Relaxed structures: CaIr4Zn8

The amount of Au in CaIr4Zn8 was varied, by putting it in place of one Ir atom in cells of 52 and 13 atoms. In each cell the atoms and the lattice relaxed.

CaIr4Zn8 (I4/mmm), relaxed in rMS-RPBEl (VASP):
{"group": "I4/mmm", "cell": {"a": 8.592, "c": 5.532}, "sites": [["Ca", "2a", 0, 0, 0], ["Ir", "8f", 0.25, 0.25, 0.25], ["Zn", "8i", 0, 0.3309, 0], ["Zn", "8j", 0, 0.23, 0.5]]}

CaIr4Zn8 (I4/mmm), relaxed in HSE06 (our DFT code):
{"group": "I4/mmm", "cell": {"a": 8.592, "c": 5.601}, "sites": [["Ca", "2a", 0, 0, 0], ["Ir", "8f", 0.25, 0.25, 0.25], ["Zn", "8i", 0, 0.3257, 0], ["Zn", "8j", 0, 0.2316, 0.5]]}

Au substituting for Ir in CaIr4Zn8 (I4/mmm), 6.25% Au, relaxed in r2SCAN (our DFT code):
{"group": "C2/m", "cell": {"a": 16.441, "b": 12.122, "c": 11.133, "beta": 132.41}, "sites": [["Au", "2a", 0, 0, 0], ["Ca", "4i", 0.246, 0.5, 0.1204], ["Ca", "4i", 0.2485, 0, 0.3754], ["Ir", "2b", 0, 0.5, 0], ["Ir", "2c", 0, 0, 0.5], ["Ir", "2d", 0, 0.5, 0.5], ["Ir", "4e", 0.25, 0.25, 0], ["Ir", "4f", 0.25, 0.25, 0.5], ["Ir", "4i", 0.0002, 0.5, 0.7502], ["Ir", "4i", 0.0002, 0, 0.2497], ["Ir", "8j", 0.2477, 0.248, 0.248], ["Zn", "8j", 0.085, 0.335, 0.9606], ["Zn", "8j", 0.0859, 0.1687, 0.221], ["Zn", "8j", 0.088, 0.338, 0.4641], ["Zn", "8j", 0.0891, 0.162, 0.7118], ["Zn", "8j", 0.1336, 0.3837, 0.7579], ["Zn", "8j", 0.1337, 0.3843, 0.2585], ["Zn", "8j", 0.1343, 0.1164, 0.5112], ["Zn", "8j", 0.1352, 0.117, 0.005]]}

Au substituting for Ir in CaIr4Zn8 (I4/mmm), 6.25% Au, relaxed in PBEsol (our DFT code):
{"group": "C2/m", "cell": {"a": 16.35, "b": 12.069, "c": 11.05, "beta": 132.33}, "sites": [["Au", "2d", 0, 0.5, 0.5], ["Ca", "4i", 0.2468, 0, 0.6216], ["Ca", "4i", 0.2494, 0.5, 0.8767], ["Ir", "2a", 0, 0, 0], ["Ir", "2b", 0, 0.5, 0], ["Ir", "2c", 0, 0, 0.5], ["Ir", "4e", 0.25, 0.25, 0], ["Ir", "4f", 0.25, 0.25, 0.5], ["Ir", "4i", 0.0002, 0, 0.2503], ["Ir", "4i", 0.0003, 0.5, 0.7502], ["Ir", "8j", 0.2481, 0.2517, 0.7484], ["Zn", "8j", 0.084, 0.166, 0.4596], ["Zn", "8j", 0.0847, 0.3305, 0.7186], ["Zn", "8j", 0.0862, 0.1638, 0.9621], ["Zn", "8j", 0.0873, 0.3361, 0.2105], ["Zn", "8j", 0.1347, 0.1152, 0.2592], ["Zn", "8j", 0.1349, 0.1146, 0.7596], ["Zn", "8j", 0.1354, 0.3846, 0.012], ["Zn", "8j", 0.1363, 0.3844, 0.5066]]}

Au substituting for Ir in CaIr4Zn8 (I4/mmm), 6.25% Au, relaxed in HSE06 (our DFT code):
{"group": "C2/m", "cell": {"a": 16.526, "b": 12.206, "c": 11.169, "beta": 132.31}, "sites": [["Au", "2d", 0, 0.5, 0.5], ["Ca", "4i", 0.2465, 0, 0.621], ["Ca", "4i", 0.2495, 0.5, 0.8767], ["Ir", "2a", 0, 0, 0], ["Ir", "2b", 0, 0.5, 0], ["Ir", "2c", 0, 0, 0.5], ["Ir", "4e", 0.25, 0.25, 0], ["Ir", "4f", 0.25, 0.25, 0.5], ["Ir", "4i", 0.0001, 0, 0.2502], ["Ir", "4i", 0.0003, 0.5, 0.7485], ["Ir", "8j", 0.2479, 0.2519, 0.7482], ["Zn", "8j", 0.0862, 0.1637, 0.462], ["Zn", "8j", 0.0879, 0.3323, 0.7226], ["Zn", "8j", 0.0885, 0.1615, 0.9644], ["Zn", "8j", 0.0895, 0.3389, 0.2126], ["Zn", "8j", 0.1336, 0.1161, 0.2581], ["Zn", "8j", 0.134, 0.1155, 0.7585], ["Zn", "8j", 0.1343, 0.384, 0.011], ["Zn", "8j", 0.1359, 0.3828, 0.5055]]}

Au substituting for Ir in CaIr4Zn8 (I4/mmm), 25% Au, relaxed in r2SCAN (our DFT code):
{"group": "C2/m", "cell": {"a": 5.554, "b": 12.213, "c": 6.7, "beta": 113.76}, "sites": [["Au", "2d", 0, 0.5, 0.5], ["Ca", "2a", 0, 0, 0], ["Ir", "2c", 0, 0, 0.5], ["Ir", "4e", 0.25, 0.25, 0], ["Zn", "8j", 0.1205, 0.3843, 0.2268], ["Zn", "8j", 0.1444, 0.1689, 0.3256]]}

Au substituting for Ir in CaIr4Zn8 (I4/mmm), 25% Au, relaxed in PBEsol (our DFT code):
{"group": "C2/m", "cell": {"a": 5.509, "b": 12.14, "c": 6.675, "beta": 113.7}, "sites": [["Au", "2d", 0, 0.5, 0.5], ["Ca", "2a", 0, 0, 0], ["Ir", "2c", 0, 0, 0.5], ["Ir", "4e", 0.25, 0.25, 0], ["Zn", "8j", 0.119, 0.3857, 0.2247], ["Zn", "8j", 0.1473, 0.1706, 0.3294]]}

Au substituting for Ir in CaIr4Zn8 (I4/mmm), 25% Au, relaxed in rMS-RPBEl (VASP):
{"group": "C2/m", "cell": {"a": 5.504, "b": 12.232, "c": 6.732, "beta": 113.43}, "sites": [["Au", "2d", 0, 0.5, 0.5], ["Ca", "2a", 0, 0, 0], ["Ir", "2c", 0, 0, 0.5], ["Ir", "4e", 0.25, 0.25, 0], ["Zn", "8j", 0.1191, 0.3854, 0.2253], ["Zn", "8j", 0.1468, 0.1711, 0.3299]]}

Au substituting for Ir in CaIr4Zn8 (I4/mmm), 25% Au, relaxed in HSE06 (our DFT code):
{"group": "C2/m", "cell": {"a": 5.567, "b": 12.341, "c": 6.75, "beta": 113.64}, "sites": [["Au", "2d", 0, 0.5, 0.5], ["Ca", "2a", 0, 0, 0], ["Ir", "2c", 0, 0, 0.5], ["Ir", "4e", 0.25, 0.25, 0], ["Zn", "8j", 0.1213, 0.3835, 0.227], ["Zn", "8j", 0.1426, 0.1671, 0.3209]]}
